ErMo5 (P4/mmm)

This crystal was built from ScMo5 (P4/mmm) by replacing Sc by La, then replacing La by Er.

Method
Structure relaxed by PBEsol in our DFT code. Also run on that structure: all-electron LDA (FLEUR). Relaxed separately: the machine-learned potential PET-OMat-S and r2SCAN (our DFT code).

Computing times, on virtual CPUs of a shared AMD EPYC server
Method | k-points | One run
PBEsol (our DFT code) | 13×13×4 | 2.8 min on 1 CPU
LDA (FLEUR) | 13×13×4 | not given
r2SCAN (our DFT code) | 13×13×4 | 2.4 min on 2 CPUs
PET-OMat-S | n/a | under 1 s on 1 CPU
One run is the wall time to compute the 6-atom cell from scratch, at fixed geometry with those k-points, plus any analysis of its bands, orbitals and charges, which differs between methods.

PBEsol: Without U the 4f levels lie too near the Fermi level. r2SCAN: Without U the 4f levels lie too near the Fermi level. LDA: The open 4f shell is treated as ordinary bands, which puts it at or too near the Fermi level, so gaps aren't realistic. The density of states is a broadened average over interpolated bands, and can be 20% or more from the value at the Fermi level itself. Bulk ErMo5 was computed with parallel spins. At its relaxed geometry under PBEsol, the lower of two antiparallel starts ends within 15 meV per magnetic atom, so the true order is left open. A review of the runs doubts the density of states and spin moment per atom from LDA (FLEUR), as the run may have ended in a false, metastable or unconverged electronic or spin state.

Structure
The crystal is tetragonal, P4/mmm (No. 123), with a = 3.148 Å, c = 10.048 Å. Its sites are Er 1a (0, 0, 0); Mo 1d (1/2, 1/2, 1/2), 2g (0, 0, 0.3427), 2h (1/2, 1/2, 0.1962).

Stability
At 0 K, PET-OMat-S finds no imaginary vibration in a supercell of 24 atoms. In PBEsol it is unstable against its elements.

Properties
Property | PBEsol | PET-OMat-S | r2SCAN | LDA
Formation energy (eV/atom) | 0.138 | 0.142 | 0.218 | n/a
Spin moment per atom (μB) | 0.44 | n/a | 0.49 | 0.00
Volume per atom (Å³) | 16.59 | 17.35 | 17.07 | n/a
Bulk modulus (GPa) | n/a | 163 | n/a | n/a
Density of states at E_F (states/eV per atom) | 1.16 | n/a | 1.15 | 3.52

It has no band gap in PBEsol, and the states at the Fermi level are mainly Mo d and Er f.